Relaxed structures: Ni2Cu5Al

One point defect at a time was put into Ni2Cu5Al: Ni vacancy; Al-on-Ni antisite; Cu vacancy (site 3 of 3). The perfect cell has 32 atoms. Its lattice was held, and the atoms relaxed.

Ni2Cu5Al (Pbam), relaxed in r2SCAN:
{"group": "Pbam", "cell": {"a": 5.07, "b": 10.122, "c": 3.543}, "sites": [["Al", "2d", 0, 0.5, 0.5], ["Cu", "2b", 0, 0, 0.5], ["Cu", "4g", 0.2342, 0.1288, 0], ["Cu", "4h", 0.0173, 0.751, 0.5], ["Ni", "4g", 0.2351, 0.3787, 0]]}

Ni2Cu5Al (Pbam), relaxed in PBEsol:
{"group": "Pbam", "cell": {"a": 5.054, "b": 10.092, "c": 3.535}, "sites": [["Al", "2d", 0, 0.5, 0.5], ["Cu", "2b", 0, 0, 0.5], ["Cu", "4g", 0.2353, 0.1287, 0], ["Cu", "4h", 0.0157, 0.751, 0.5], ["Ni", "4g", 0.2369, 0.3783, 0]]}

A neutral Ni vacancy in Ni2Cu5Al (Pbam), 32-atom cell, relaxed in r2SCAN:
31
Lattice="-5.0699 0 -3.5429 5.0699 0 -3.5429 0 -10.1217 0" pbc="T T T"
Al 0.034 -5.09 -5.353
Al 2.524 -10.112 -5.321
Cu -0.122 -7.602 -5.312
Cu 2.405 -7.553 -5.336
Cu -2.514 -5.057 -5.318
Cu -2.432 -2.542 -5.314
Cu 0.107 -2.528 -5.314
Cu -0.008 0.001 -5.314
Ni -1.382 -8.89 -3.543
Ni 3.713 -8.891 -3.543
Cu -3.914 -8.8 -3.543
Cu 1.171 -8.808 -3.543
Cu -1.357 -6.356 -3.543
Cu 3.709 -6.376 -3.543
Ni 1.178 -6.281 -3.543
Cu -3.688 -3.773 -3.543
Ni -1.173 -3.849 -3.543
Cu 1.365 -3.763 -3.543
Ni 3.929 -3.842 -3.543
Cu -1.18 -1.307 -3.543
Cu 3.882 -1.304 -3.543
Ni -3.725 -1.227 -3.543
Ni 1.349 -1.221 -3.543
Al 2.524 -10.112 -1.765
Cu -0.122 -7.602 -1.774
Cu 2.405 -7.553 -1.75
Cu -2.514 -5.057 -1.768
Cu -2.432 -2.542 -1.771
Cu 0.107 -2.528 -1.772
Cu -0.008 0.001 -1.772
Al 0.034 -5.09 -1.732

A neutral Ni vacancy in Ni2Cu5Al (Pbam), 32-atom cell, relaxed in PBEsol:
31
Lattice="-5.054 0 -3.5349 5.054 0 -3.5349 0 -10.0921 0" pbc="T T T"
Al 2.515 -10.082 -5.309
Cu -0.116 -7.581 -5.3
Cu 2.403 -7.53 -5.326
Al 0.039 -5.079 -5.346
Cu -2.504 -5.041 -5.305
Cu -2.43 -2.534 -5.303
Cu 0.1 -2.521 -5.302
Cu -0.008 0 -5.302
Ni -1.37 -8.86 -3.535
Ni 3.708 -8.86 -3.535
Cu -3.898 -8.772 -3.535
Cu 1.171 -8.783 -3.535
Cu 3.698 -6.358 -3.535
Cu -1.351 -6.335 -3.535
Ni 1.182 -6.267 -3.535
Cu -3.679 -3.76 -3.535
Ni -1.173 -3.835 -3.535
Cu 1.358 -3.754 -3.535
Ni 3.909 -3.827 -3.535
Cu -1.181 -1.303 -3.535
Cu 3.866 -1.3 -3.535
Ni -3.722 -1.227 -3.535
Ni 1.336 -1.222 -3.535
Al 2.515 -10.082 -1.761
Cu -0.116 -7.581 -1.77
Cu -2.504 -5.041 -1.765
Cu -2.43 -2.534 -1.767
Cu 0.1 -2.521 -1.768
Cu -0.008 0 -1.768
Cu 2.403 -7.53 -1.744
Al 0.039 -5.079 -1.723

A neutral Al-on-Ni antisite in Ni2Cu5Al (Pbam), 32-atom cell, relaxed in r2SCAN:
32
Lattice="-5.0699 0 -3.5429 5.0699 0 -3.5429 0 -10.1217 0" pbc="T T T"
Cu -0.051 -7.59 -5.307
Cu 2.507 -7.612 -5.27
Cu 2.497 -5.06 -5.293
Cu -2.475 -2.533 -5.317
Cu 0.068 -2.506 -5.313
Al -2.526 -0.015 -5.318
Cu 0.009 -0.001 -5.307
Al -0.074 -4.991 -5.227
Cu -3.862 -8.874 -3.543
Ni -1.327 -8.897 -3.543
Ni 3.767 -8.906 -3.543
Cu 1.202 -8.829 -3.543
Al -3.772 -6.393 -3.543
Cu -1.312 -6.378 -3.543
Ni 1.212 -6.288 -3.543
Cu 3.777 -6.332 -3.543
Cu -3.779 -3.789 -3.543
Ni -1.276 -3.79 -3.543
Ni 3.854 -3.822 -3.543
Cu 1.325 -3.73 -3.543
Cu -1.193 -1.293 -3.543
Cu 3.875 -1.303 -3.543
Ni -3.737 -1.246 -3.543
Ni 1.336 -1.221 -3.543
Al -0.074 -4.991 -1.858
Cu -0.051 -7.59 -1.779
Cu 2.507 -7.612 -1.816
Cu 2.497 -5.06 -1.793
Cu -2.475 -2.533 -1.769
Cu 0.068 -2.506 -1.773
Al -2.526 -0.015 -1.768
Cu 0.009 -0.001 -1.778

A neutral Al-on-Ni antisite in Ni2Cu5Al (Pbam), 32-atom cell, relaxed in PBEsol:
32
Lattice="-5.054 0 -3.5349 5.054 0 -3.5349 0 -10.0921 0" pbc="T T T"
Cu -0.045 -7.568 -5.295
Cu 2.506 -7.589 -5.257
Cu 2.489 -5.044 -5.281
Cu -2.475 -2.525 -5.305
Cu 0.061 -2.498 -5.3
Al -2.518 -0.015 -5.307
Cu 0.008 -0.001 -5.295
Al -0.073 -4.975 -5.216
Cu -3.846 -8.851 -3.535
Ni -1.316 -8.868 -3.535
Ni 3.764 -8.875 -3.535
Cu 1.203 -8.803 -3.535
Al -3.752 -6.381 -3.535
Cu -1.301 -6.36 -3.535
Ni 1.216 -6.273 -3.535
Cu 3.769 -6.312 -3.535
Cu -3.772 -3.778 -3.535
Ni -1.279 -3.776 -3.535
Ni 3.835 -3.807 -3.535
Cu 1.317 -3.719 -3.535
Cu -1.195 -1.289 -3.535
Cu 3.859 -1.298 -3.535
Ni -3.734 -1.247 -3.535
Ni 1.323 -1.221 -3.535
Al -0.073 -4.975 -1.854
Cu -0.045 -7.568 -1.775
Cu 2.506 -7.589 -1.813
Cu 2.489 -5.044 -1.789
Cu -2.475 -2.525 -1.765
Cu 0.061 -2.498 -1.77
Al -2.518 -0.015 -1.763
Cu 0.008 -0.001 -1.775

A neutral Cu vacancy (site 3 of 3) in Ni2Cu5Al (Pbam), 32-atom cell, relaxed in r2SCAN:
31
Lattice="-5.0699 0 -3.5429 5.0699 0 -3.5429 0 -10.1217 0" pbc="T T T"
Cu -0.084 -7.59 -5.314
Cu 2.454 -7.583 -5.314
Cu 2.482 -5.055 -5.314
Al -0.048 -4.975 -5.314
Cu -2.411 -2.57 -5.314
Al -2.495 -0.021 -5.314
Cu 0.048 -0.046 -5.314
Ni -1.319 -8.909 -3.553
Ni 1.168 -6.271 -3.551
Ni 3.83 -3.842 -3.574
Cu 1.289 -3.714 -3.574
Cu -1.127 -1.347 -3.578
Ni -3.683 -1.225 -3.559
Ni 3.75 -8.909 -3.533
Cu -3.864 -8.82 -3.538
Cu 1.206 -8.82 -3.548
Cu -1.365 -6.365 -3.545
Cu 3.705 -6.365 -3.541
Ni -3.902 -6.271 -3.535
Ni -1.24 -3.842 -3.512
Cu -3.781 -3.714 -3.512
Cu 3.943 -1.347 -3.507
Ni 1.387 -1.225 -3.526
Cu -0.086 -7.605 -1.771
Cu 2.443 -7.581 -1.771
Al -0.024 -5.059 -1.771
Cu 2.505 -5.047 -1.771
Cu -2.475 -2.522 -1.771
Cu 0.09 -2.519 -1.771
Al -2.497 -0.014 -1.771
Cu 0.024 -0.009 -1.771

A neutral Cu vacancy (site 3 of 3) in Ni2Cu5Al (Pbam), 32-atom cell, relaxed in PBEsol:
31
Lattice="-5.054 0 -3.5349 5.054 0 -3.5349 0 -10.0921 0" pbc="T T T"
Cu -0.076 -7.567 -5.302
Cu 2.454 -7.561 -5.302
Al -0.046 -4.952 -5.302
Cu 2.474 -5.04 -5.302
Cu -2.412 -2.562 -5.302
Al -2.489 -0.021 -5.302
Cu 0.046 -0.046 -5.302
Ni 3.809 -3.827 -3.566
Cu 1.281 -3.704 -3.564
Cu -1.128 -1.344 -3.573
Ni -1.308 -8.878 -3.545
Ni 3.746 -8.878 -3.525
Cu -3.848 -8.795 -3.53
Cu 1.206 -8.795 -3.54
Ni -3.881 -6.257 -3.527
Cu -1.355 -6.345 -3.538
Ni 1.173 -6.257 -3.543
Cu 3.699 -6.345 -3.532
Ni -1.245 -3.827 -3.504
Cu -3.773 -3.704 -3.506
Cu 3.926 -1.344 -3.497
Ni -3.682 -1.227 -3.549
Ni 1.372 -1.227 -3.521
Cu -0.078 -7.583 -1.767
Cu 2.442 -7.559 -1.767
Al -0.024 -5.044 -1.767
Cu 2.498 -5.034 -1.767
Cu -2.476 -2.515 -1.767
Cu 0.081 -2.512 -1.767
Al -2.489 -0.015 -1.767
Cu 0.023 -0.009 -1.767
